Relaxed structures: Ba2ZrTiO6

In Ba2ZrTiO6, one Zr atom in 4 was replaced by Sc, Y or Hf. All runs used one cell of 40 atoms, in which the atoms and the lattice relaxed.

Hf substituting for Zr in Ba2ZrTiO6 (Fm-3m), 1 in 4, relaxed in PBEsol:
{"group": "Pm-3m", "cell": {"a": 8.137}, "sites": [["Ba", "8g", 0.2502, 0.2502, 0.2502], ["Hf", "1b", 0.5, 0.5, 0.5], ["O", "6e", 0, 0, 0.2428], ["O", "6f", 0.2437, 0.5, 0.5], ["O", "12h", 0, 0.2574, 0.5], ["Ti", "1a", 0, 0, 0], ["Ti", "3c", 0, 0.5, 0.5], ["Zr", "3d", 0, 0, 0.5]]}
